Relaxed structures: NaCl

Biaxial strain was applied to NaCl in the (110) plane. Positive strain is tensile. The atoms and the rest of the lattice relaxed, so that the only stress is the imposed one.

NaCl (Fm-3m), +0.75% biaxial strain in the (110) plane, relaxed in PBEsol (Quantum ESPRESSO):
{"group": "Immm", "cell": {"a": 3.946, "b": 3.997, "c": 5.653}, "sites": [["Cl", "2c", 0, 0, 0.5], ["Na", "2a", 0, 0, 0]]}

NaCl (Fm-3m), +0.75% biaxial strain in the (110) plane, relaxed in r2SCAN (VASP):
{"group": "Immm", "cell": {"a": 3.919, "b": 3.969, "c": 5.613}, "sites": [["Cl", "2c", 0, 0, 0.5], ["Na", "2a", 0, 0, 0]]}

NaCl (Fm-3m), +0.75% biaxial strain in the (110) plane, relaxed in LDA (CP2K):
{"group": "Immm", "cell": {"a": 3.865, "b": 3.915, "c": 5.537}, "sites": [["Cl", "2c", 0, 0, 0.5], ["Na", "2a", 0, 0, 0]]}

NaCl (Fm-3m), +1.5% biaxial strain in the (110) plane, relaxed in PBEsol (Quantum ESPRESSO):
{"group": "Immm", "cell": {"a": 3.926, "b": 4.027, "c": 5.695}, "sites": [["Cl", "2c", 0, 0, 0.5], ["Na", "2a", 0, 0, 0]]}

NaCl (Fm-3m), +1.5% biaxial strain in the (110) plane, relaxed in r2SCAN (VASP):
{"group": "Immm", "cell": {"a": 3.901, "b": 3.998, "c": 5.654}, "sites": [["Cl", "2c", 0, 0, 0.5], ["Na", "2a", 0, 0, 0]]}

NaCl (Fm-3m), +1.5% biaxial strain in the (110) plane, relaxed in LDA (CP2K):
{"group": "Immm", "cell": {"a": 3.844, "b": 3.944, "c": 5.578}, "sites": [["Cl", "2c", 0, 0, 0.5], ["Na", "2a", 0, 0, 0]]}

NaCl (Fm-3m), +2.25% biaxial strain in the (110) plane, relaxed in PBEsol (Quantum ESPRESSO):
{"group": "Immm", "cell": {"a": 3.907, "b": 4.057, "c": 5.737}, "sites": [["Cl", "2c", 0, 0, 0.5], ["Na", "2a", 0, 0, 0]]}

NaCl (Fm-3m), +2.25% biaxial strain in the (110) plane, relaxed in LDA (VASP):
{"group": "Immm", "cell": {"a": 3.799, "b": 3.949, "c": 5.585}, "sites": [["Cl", "2c", 0, 0, 0.5], ["Na", "2a", 0, 0, 0]]}

NaCl (Fm-3m), +2.25% biaxial strain in the (110) plane, relaxed in r2SCAN (VASP):
{"group": "Immm", "cell": {"a": 3.885, "b": 4.028, "c": 5.696}, "sites": [["Cl", "2c", 0, 0, 0.5], ["Na", "2a", 0, 0, 0]]}

NaCl (Fm-3m), +2.25% biaxial strain in the (110) plane, other dimensions held, relaxed in PBEsol (Quantum ESPRESSO):
{"group": "Immm", "cell": {"a": 3.967, "b": 4.057, "c": 5.737}, "sites": [["Cl", "2c", 0, 0, 0.5], ["Na", "2a", 0, 0, 0]]}

NaCl (Fm-3m), +2.25% biaxial strain in the (110) plane, other dimensions held, relaxed in r2SCAN (VASP):
{"group": "Immm", "cell": {"a": 3.939, "b": 4.028, "c": 5.696}, "sites": [["Cl", "2c", 0, 0, 0.5], ["Na", "2a", 0, 0, 0]]}

NaCl (Fm-3m), +2.25% biaxial strain in the (110) plane, other dimensions held, relaxed in LDA (CP2K):
{"group": "Immm", "cell": {"a": 3.886, "b": 3.973, "c": 5.619}, "sites": [["Cl", "2c", 0, 0, 0.5], ["Na", "2a", 0, 0, 0]]}
